Relaxed structures: Cd2SnO4

In Cd2SnO4, a fraction x of the Sn atoms was replaced by Si. Every composition used one cell of 14 atoms with 2 of these sites, and the atoms and the lattice relaxed.

Cd2SnO4 (Fd-3m), relaxed in PBEsol (VASP):
{"group": "Fd-3m", "origin": 2, "cell": {"a": 9.201}, "sites": [["Cd", "16d", 0, 0, 0.5], ["O", "32e", 0.0003, 0.0003, 0.2497], ["Sn", "8a", 0.125, 0.125, 0.125]]}

Cd2SnO4 (Fd-3m), relaxed in BLYP (SIESTA):
{"group": "Fd-3m", "origin": 2, "cell": {"a": 9.484}, "sites": [["Cd", "16d", 0, 0, 0.5], ["O", "32e", 0.0004, 0.0004, 0.7496], ["Sn", "8a", 0.125, 0.125, 0.125]]}

Cd4SnSiO8 (F-43m), relaxed in PBEsol (VASP):
{"group": "F-43m", "cell": {"a": 8.962}, "sites": [["Cd", "16e", 0.1221, 0.1221, 0.8779], ["O", "16e", 0.1267, 0.1267, 0.6267], ["O", "16e", 0.1416, 0.1416, 0.1416], ["Si", "4c", 0.25, 0.25, 0.25], ["Sn", "4b", 0, 0, 0.5]]}

Cd4SnSiO8 (F-43m), relaxed in BLYP (SIESTA):
{"group": "F-43m", "cell": {"a": 9.216}, "sites": [["Cd", "16e", 0.123, 0.123, 0.877], ["O", "16e", 0.1272, 0.1272, 0.6272], ["O", "16e", 0.1421, 0.1421, 0.1421], ["Si", "4c", 0.25, 0.25, 0.25], ["Sn", "4b", 0, 0, 0.5]]}

Cd2SiO4 (Fd-3m), relaxed in PBEsol (VASP):
{"group": "Fd-3m", "origin": 2, "cell": {"a": 8.709}, "sites": [["Cd", "16d", 0, 0, 0.5], ["O", "32e", 0.0143, 0.0143, 0.2357], ["Si", "8a", 0.125, 0.125, 0.125]]}

Cd2SiO4 (Fd-3m), relaxed in BLYP (SIESTA):
{"group": "Fd-3m", "origin": 2, "cell": {"a": 8.918}, "sites": [["Cd", "16d", 0, 0, 0.5], ["O", "32e", 0.0147, 0.0147, 0.2353], ["Si", "8a", 0.125, 0.125, 0.125]]}
